Trigonal HfSi4C3Ge2 from first principles

HfSi4C3Ge2 was built from SnSi4C3Ge2 (P3m1; itself made from SiC by substitution) by replacing Sn by Hf.

How was it computed?
We optimised the atoms and lattice with plane-wave PBEsol, keeping the symmetry. For comparison we relaxed it with the machine-learned potential MACE-MPA-0.

Computing times, on virtual CPUs of a shared Intel Xeon (Granite Rapids) server
Method | k-points | Work | Runs | Total CPU time
PBEsol | 12×12×2 | 5 cells of 10 atoms, relaxed | 34 | 12 min
MACE-MPA-0 | n/a | 5 cells of 10 atoms, relaxed, some with phonons and elastic constants | 264 | 8.4 min
This crystal was computed as one of a series. A total includes any relaxation, mostly from another method's geometry, and further runs for band edges, spin states, other properties or references, whose cells and meshes can differ.

A machine-learned potential finds that this structure, once disturbed, distorts and gains at least 94 meV per atom. The formation energy's elemental references include diamond-cubic C. The density of states is a broadened average over interpolated bands, and can be 20% or more from the value at the Fermi level itself.

Where are the atoms?
The crystal is trigonal (P3m1). Its primitive cell in extended XYZ format, in Å:
10
Lattice="3.0992 0 0 -1.5496 2.684 0 0 0 16.4965" pbc="T T T"
C 1.55 0.895 5.719
C 0 1.789 3.219
C 0 0 8.234
Si 0 0 6.348
Si 0 1.789 1.333
Si 1.55 0.895 3.835
Si 0 1.789 8.863
Ge 0 0 16.108
Ge 0 1.789 11.266
Hf 0 0 13.434

What does the calculation predict?
Formation energy (eV/atom): PBEsol gives −0.026, MACE-MPA-0 gives −0.035
Volume per atom (Å³): PBEsol gives 13.72, MACE-MPA-0 gives 14.11
Density of states at E_F (states/eV per atom): PBEsol gives 0.25

It has no band gap in PBEsol, and the states at the Fermi level are mainly Hf d and Ge p. The tight-binding model GFN1-xTB has no result, as it failed a test of convergence.

What is known of its stability?
At 0 K, MACE-MPA-0 finds it unstable against strain.